Relaxed structures: Fe8CN

In Fe8CN, every Fe atom was replaced by Mn, Co or Ni. Each began in the structure of Fe8CN, and the atoms and the lattice relaxed within its symmetry.

Ni8CN (Fm-3m), held on the lattice of Fe8CN, spin-polarized, relaxed in PBE:
{"group": "Fm-3m", "cell": {"a": 7.559}, "sites": [["C", "4b", 0, 0, 0.5], ["N", "4a", 0, 0, 0], ["Ni", "8c", 0.25, 0.25, 0.25], ["Ni", "24e", 0, 0, 0.2506]]}
